Relaxed structures: Pt4TeS3Se4

In Pt4TeS3Se4, every Pt atom was replaced by Ge or Sn. Each began in the structure of Pt4TeS3Se4, and the atoms and the lattice relaxed within its symmetry.

Pt4TeS3Se4 (P3m1), relaxed in PBEsol (GPAW):
{"group": "P3m1", "cell": {"a": 7.443, "c": 4.917}, "sites": [["Pt", "1b", "1/3", "2/3", 0.9855], ["Pt", "3d", 0.342, 0.171, 0.9981], ["S", "3d", 0.503, 0.006, 0.7621], ["Se", "1c", "2/3", "1/3", 0.29], ["Se", "3d", 0.1673, 0.3346, 0.2475], ["Te", "1a", 0, 0, 0.7014]]}

Ge4TeS3Se4 (P3m1), held on the lattice of Pt4TeS3Se4, relaxed in PBEsol (GPAW):
{"group": "P3m1", "cell": {"a": 7.442, "c": 4.905}, "sites": [["Ge", "1b", "1/3", "2/3", 0.9649], ["Ge", "3d", 0.3467, 0.1733, 0.0035], ["S", "3d", 0.5016, 0.0031, 0.7257], ["Se", "1c", "2/3", "1/3", 0.3073], ["Se", "3d", 0.1698, 0.3396, 0.2922], ["Te", "1a", 0, 0, 0.6634]]}
